Cubic La6C2InSb from first principles

This crystal was derived from La3CSb (Pm-3m) by replacing 50% of the Sb by Bi in an ordered pattern, then replacing Bi by In.

We optimised the atoms and lattice with plane-wave r2SCAN in our DFT code, keeping the symmetry. For comparison we relaxed it with the hybrid HSE06 (our DFT code) and PBEsol (our DFT code).

Computing times, on virtual CPUs of a shared AMD EPYC server
Method | k-points | One run
r2SCAN (our DFT code) | 6×6×6 | 49 s on 1 CPU
r2SCAN (VASP) | 6×6×6 | not given
PBEsol (our DFT code) | 6×6×6 | 24 s on 1 CPU
LAK (VASP) | 6×6×6 | not given
mBEEF (VASP) | 6×6×6 | not given
HSE06 (our DFT code) | 6×6×6 | 39 s on 8 CPUs
One run is the wall time to compute the 10-atom cell from scratch, at fixed geometry with those k-points, plus any analysis of its bands, orbitals and charges, which differs between methods.

The formation energy's elemental references include diamond-cubic C. HSE06 tends to make a metal's bands too wide and its moments too large, so a GGA is often nearer to measurement. The density of states is a broadened average over interpolated bands, and can be 20% or more from the value at the Fermi level itself.

The crystal is cubic (Fm-3m). Its primitive cell in POSCAR format:
La6C2InSb
1.0
5.22 0 5.22
0 5.22 5.22
-5.22 0 5.22
C In Sb La
2 1 1 6
Direct
0.25 0.5 0.75
0.75 0.5 0.25
0 0 0
0.5 0 0.5
0 0.5 0
0.5 0.5 0.5
0.5 0 0
0 0 0.5
0 0.5 0.5
0.5 0.5 0

Property | Method and value
Formation energy (eV/atom) | r2SCAN gives −0.639, HSE06 gives −0.584, PBEsol gives −0.470
Volume per atom (Å³) | r2SCAN gives 28.45, HSE06 gives 28.37, PBEsol gives 27.19
Bulk modulus (GPa) | r2SCAN gives 64, HSE06 gives 66, PBEsol gives 65
Density of states at E_F (states/eV per atom) | r2SCAN gives 0.47, HSE06 gives 0.38, PBEsol gives 0.59
Shear modulus (GPa) | r2SCAN gives 43, HSE06 gives 46, PBEsol gives 41

It has no band gap in r2SCAN, and the states at the Fermi level are mainly La d. It has none in HSE06 either.

At 0 K, PBEsol finds no imaginary vibration at the zone centre, though the machine-learned potential MACE-MPA-0 finds it unstable, with imaginary vibration at the zone centre (down to 91i cm⁻¹).